Relaxed structures: La2CdZnAs2O2

One point defect at a time was put into La2CdZnAs2O2: As vacancy; O interstitial; F interstitial. The perfect cell has 32 atoms. Its lattice was held, and the atoms relaxed.

La2CdZnAs2O2 (P-4m2), relaxed in r2SCAN+rVV10:
{"group": "P-4m2", "cell": {"a": 4.149, "c": 9.127}, "sites": [["As", "2g", 0, 0.5, 0.1825], ["Cd", "1a", 0, 0, 0], ["La", "2g", 0, 0.5, 0.63], ["O", "1c", 0.5, 0.5, 0.5], ["O", "1d", 0, 0, 0.5], ["Zn", "1b", 0.5, 0.5, 0]]}

A neutral As vacancy in La2CdZnAs2O2 (P-4m2), 32-atom cell, relaxed in r2SCAN:
{"group": "Imm2", "cell": {"a": 8.328, "b": 8.328, "c": 18.426}, "sites": [["As", "2a", 0, 0, 0.3417], ["As", "2b", 0, 0.5, 0.3363], ["As", "2b", 0, 0.5, 0.8351], ["As", "8e", 0.2487, 0.2617, 0.162], ["Cd", "4c", 0.1914, 0, 0.7732], ["Cd", "4c", 0.2355, 0, 0.2465], ["La", "2a", 0, 0, 0.0614], ["La", "2a", 0, 0, 0.5672], ["La", "2b", 0, 0.5, 0.0626], ["La", "2b", 0, 0.5, 0.5642], ["La", "8e", 0.244, 0.2471, 0.4346], ["O", "4c", 0.2493, 0, 0.4996], ["O", "4c", 0.2493, 0, 0.9975], ["O", "4d", 0, 0.2475, 0.9953], ["O", "4d", 0, 0.2493, 0.5015], ["Zn", "4d", 0, 0.2685, 0.7403], ["Zn", "4d", 0, 0.273, 0.2474]]}

A neutral As vacancy in La2CdZnAs2O2 (P-4m2), 32-atom cell, relaxed in PBEsol:
{"group": "Imm2", "cell": {"a": 8.249, "b": 8.249, "c": 18.05}, "sites": [["As", "2a", 0, 0, 0.3429], ["As", "2b", 0, 0.5, 0.3382], ["As", "2b", 0, 0.5, 0.8379], ["As", "8e", 0.2488, 0.2621, 0.1601], ["Cd", "4c", 0.1939, 0, 0.7719], ["Cd", "4c", 0.2375, 0, 0.2462], ["La", "2a", 0, 0, 0.0626], ["La", "2a", 0, 0, 0.568], ["La", "2b", 0, 0.5, 0.0634], ["La", "2b", 0, 0.5, 0.5653], ["La", "8e", 0.2442, 0.2476, 0.4337], ["O", "4c", 0.2491, 0, 0.4995], ["O", "4c", 0.2491, 0, 0.9976], ["O", "4d", 0, 0.2475, 0.9954], ["O", "4d", 0, 0.2492, 0.5014], ["Zn", "4d", 0, 0.2678, 0.742], ["Zn", "4d", 0, 0.2696, 0.2481]]}

A neutral As vacancy in La2CdZnAs2O2 (P-4m2), 32-atom cell, relaxed in r2SCAN+rVV10:
{"group": "Imm2", "cell": {"a": 8.298, "b": 8.298, "c": 18.253}, "sites": [["As", "2a", 0, 0, 0.3419], ["As", "2b", 0, 0.5, 0.3367], ["As", "2b", 0, 0.5, 0.8363], ["As", "8e", 0.249, 0.2618, 0.1614], ["Cd", "4c", 0.1919, 0, 0.7728], ["Cd", "4c", 0.2365, 0, 0.2463], ["La", "2a", 0, 0, 0.0623], ["La", "2a", 0, 0, 0.5675], ["La", "2b", 0, 0.5, 0.0632], ["La", "2b", 0, 0.5, 0.5648], ["La", "8e", 0.2443, 0.2474, 0.4339], ["O", "4c", 0.2491, 0, 0.9975], ["O", "4c", 0.2493, 0, 0.4995], ["O", "4d", 0, 0.2474, 0.9954], ["O", "4d", 0, 0.2494, 0.5013], ["Zn", "4d", 0, 0.268, 0.7413], ["Zn", "4d", 0, 0.2716, 0.2475]]}

A neutral O interstitial in La2CdZnAs2O2 (P-4m2), 32-atom cell, relaxed in r2SCAN:
33
Lattice="0 -8.3279 0 -8.3279 0 0 4.164 -4.164 -9.213" pbc="T T T"
Cd 4.105 -12.461 -9.192
Zn 2.077 -10.41 -9.208
Cd 4.105 -8.359 -9.192
Cd 0.099 -8.309 -9.165
Cd 0.099 -4.182 -9.165
Zn -2.34 -6.246 -9.107
Zn 2.076 -6.246 -8.748
As -2.063 -8.295 -7.615
As -2.063 -4.197 -7.615
As 2.1 -8.403 -7.392
As 2.1 -4.089 -7.392
La -4.176 -10.41 -5.771
La 0.004 -10.41 -5.775
La -4.209 -6.246 -5.699
La 0.028 -6.246 -5.711
O -2.086 -10.41 -4.678
O -4.188 -8.348 -4.551
O 0.003 -8.345 -4.556
O -2.09 -6.246 -4.61
O -4.188 -4.144 -4.551
O 0.003 -4.147 -4.556
O 2.065 -2.082 -4.576
O -6.254 -6.246 -4.522
La -2.093 -8.329 -3.423
La -2.093 -4.163 -3.423
La -6.263 -8.401 -3.332
La -6.263 -4.091 -3.332
As -0.021 -6.246 -1.661
O -5.761 -2.082 -1.726
As -4.154 -6.246 -1.623
As -3.828 -2.082 -1.631
As -0.548 -2.082 -1.525
Zn -6.232 -6.246 -0.028

A neutral O interstitial in La2CdZnAs2O2 (P-4m2), 32-atom cell, relaxed in PBEsol:
33
Lattice="0 -8.2485 0 -8.2485 0 0 4.1243 -4.1243 -9.025" pbc="T T T"
Cd 4.069 -12.348 -9.004
Zn 2.065 -10.311 -9.02
Cd 4.069 -8.273 -9.004
Cd 0.098 -8.243 -8.971
Cd 0.098 -4.13 -8.971
Zn -2.289 -6.186 -8.88
Zn 2.05 -6.186 -8.55
As -2.044 -8.229 -7.411
As -2.044 -4.144 -7.411
As 2.084 -8.33 -7.201
As 2.084 -4.042 -7.201
La -4.134 -10.311 -5.674
La 0.001 -10.311 -5.677
La -4.173 -6.186 -5.609
La 0.03 -6.186 -5.624
O -2.067 -10.311 -4.58
O -4.15 -8.267 -4.461
O 0.002 -8.263 -4.47
O -2.071 -6.186 -4.53
O -4.15 -4.105 -4.461
O 0.002 -4.11 -4.47
O 2.044 -2.062 -4.494
O -6.196 -6.186 -4.434
La -6.207 -8.321 -3.252
La -2.074 -8.242 -3.347
La -6.207 -4.051 -3.252
La -2.074 -4.13 -3.347
As -0.022 -6.186 -1.667
O -5.731 -2.062 -1.698
As -4.117 -6.186 -1.634
As -3.768 -2.062 -1.607
As -0.555 -2.062 -1.528
Zn -6.177 -6.186 -0.035

A neutral O interstitial in La2CdZnAs2O2 (P-4m2), 32-atom cell, relaxed in r2SCAN+rVV10:
33
Lattice="0 -8.2979 0 -8.2979 0 0 4.1489 -4.1489 -9.1266" pbc="T T T"
Cd 4.092 -12.414 -9.105
Zn 2.07 -10.372 -9.118
Cd 0.096 -8.283 -9.078
Cd 4.092 -8.33 -9.105
Cd 0.096 -4.164 -9.078
Zn -2.337 -6.223 -9.001
Zn 2.065 -6.223 -8.677
As -2.055 -8.271 -7.523
As -2.055 -4.176 -7.523
As 2.094 -8.371 -7.312
As 2.094 -4.076 -7.312
La -4.159 -10.372 -5.727
La 0.002 -10.372 -5.732
La -4.195 -6.223 -5.662
La 0.027 -6.223 -5.676
O -2.078 -10.372 -4.631
O -2.083 -6.223 -4.573
O -4.174 -8.316 -4.509
O 0.002 -8.313 -4.517
O -6.233 -6.223 -4.481
O -4.174 -4.13 -4.509
O 0.002 -4.134 -4.517
O 2.058 -2.074 -4.532
La -2.086 -8.295 -3.384
La -2.086 -4.152 -3.384
La -6.244 -8.368 -3.291
La -6.244 -4.079 -3.291
As -0.022 -6.223 -1.66
O -5.74 -2.074 -1.698
As -4.142 -6.223 -1.623
As -3.813 -2.074 -1.624
As -0.524 -2.074 -1.525
Zn -6.211 -6.223 -0.028

A neutral F interstitial in La2CdZnAs2O2 (P-4m2), 32-atom cell, relaxed in r2SCAN (doubtful: the cell, or its vacuum, may be too small for this result):
33
Lattice="0 -8.3279 0 -8.3279 0 0 4.164 -4.164 -9.213" pbc="T T T"
Cd -0.072 -12.446 -9.136
Cd 4.11 -12.446 -9.136
Zn 2.019 -10.405 -9.113
Cd -0.082 -8.369 -9.131
Cd 4.12 -8.369 -9.131
Zn 2.019 -6.247 -9.064
As -2.145 -8.926 -7.599
As -2.145 -3.574 -7.611
As 2.019 -8.332 -7.474
As 2.019 -4.161 -7.472
F -2.145 -6.252 -7.254
La -4.229 -10.412 -5.682
La -0.061 -10.412 -5.682
La -4.187 -6.248 -5.731
La -0.103 -6.248 -5.731
O -4.217 -8.317 -4.551
O -0.073 -8.317 -4.551
O -4.217 -4.178 -4.552
O -0.073 -4.178 -4.552
O -2.145 -6.248 -4.521
O 2.019 -6.247 -4.546
O 2.019 -2.083 -4.49
O -2.145 -2.084 -4.448
La -6.309 -8.305 -3.375
La -6.309 -4.189 -3.375
La -2.145 -8.318 -3.336
La -2.145 -4.177 -3.336
As -4.13 -6.244 -1.707
As -0.16 -6.244 -1.707
As -4.227 -2.083 -1.548
As -0.063 -2.083 -1.548
Zn -6.309 -6.244 -0.429
Zn -6.309 -2.058 -0.129

A neutral F interstitial in La2CdZnAs2O2 (P-4m2), 32-atom cell, relaxed in PBEsol (doubtful: the cell, or its vacuum, may be too small for this result):
33
Lattice="0 -8.2485 0 -8.2485 0 0 4.1243 -4.1243 -9.025" pbc="T T T"
Cd -0.064 -12.33 -8.955
Cd 4.063 -12.33 -8.955
Zn 2 -10.304 -8.921
Cd -0.079 -8.285 -8.948
Cd 4.078 -8.285 -8.948
Zn 2 -6.188 -8.88
As -2.125 -8.842 -7.414
As -2.125 -3.547 -7.43
As 2 -8.25 -7.279
As 2 -4.122 -7.276
F -2.125 -6.199 -7.118
La -4.199 -10.313 -5.573
La -0.051 -10.313 -5.573
La -4.153 -6.188 -5.623
La -0.096 -6.188 -5.623
O -4.18 -8.238 -4.451
O -0.069 -8.238 -4.451
O -4.18 -4.138 -4.453
O -0.069 -4.138 -4.453
O -2.125 -6.188 -4.424
O 2 -6.187 -4.443
O -2.125 -2.064 -4.361
O 2 -2.063 -4.383
La -6.249 -8.225 -3.274
La -6.249 -4.149 -3.272
La -2.125 -8.241 -3.25
La -2.125 -4.135 -3.25
As -4.083 -6.184 -1.708
As -0.166 -6.184 -1.708
As -4.171 -2.065 -1.568
As -0.078 -2.065 -1.568
Zn -6.249 -6.185 -0.433
Zn -6.249 -2.027 -0.175

A neutral F interstitial in La2CdZnAs2O2 (P-4m2), 32-atom cell, relaxed in r2SCAN+rVV10 (doubtful: the cell, or its vacuum, may be too small for this result):
33
Lattice="0 -8.2979 0 -8.2979 0 0 4.1489 -4.1489 -9.1266" pbc="T T T"
Cd -0.075 -12.404 -9.047
Cd 4.098 -12.404 -9.047
Zn 2.012 -10.371 -9.031
Cd -0.079 -8.339 -9.044
Cd 4.102 -8.339 -9.044
Zn 2.012 -6.224 -8.979
As -2.137 -8.872 -7.51
As -2.137 -3.578 -7.515
As 2.012 -8.302 -7.388
As 2.012 -4.145 -7.387
F -2.137 -6.226 -7.218
La -4.175 -6.224 -5.692
La -0.099 -6.224 -5.692
La -4.218 -10.373 -5.637
La -0.057 -10.373 -5.637
O -4.203 -8.285 -4.507
O -0.071 -8.285 -4.507
O -2.137 -6.224 -4.487
O 2.012 -6.224 -4.504
O -4.203 -4.163 -4.507
O -0.071 -4.163 -4.507
O -2.137 -2.075 -4.404
O 2.012 -2.075 -4.441
La -6.286 -8.273 -3.328
La -2.137 -8.287 -3.296
La -6.286 -4.174 -3.328
La -2.137 -4.162 -3.297
As -4.118 -6.223 -1.698
As -0.156 -6.223 -1.698
As -4.206 -2.075 -1.55
As -0.069 -2.075 -1.55
Zn -6.286 -6.222 -0.405
Zn -6.286 -2.064 -0.154
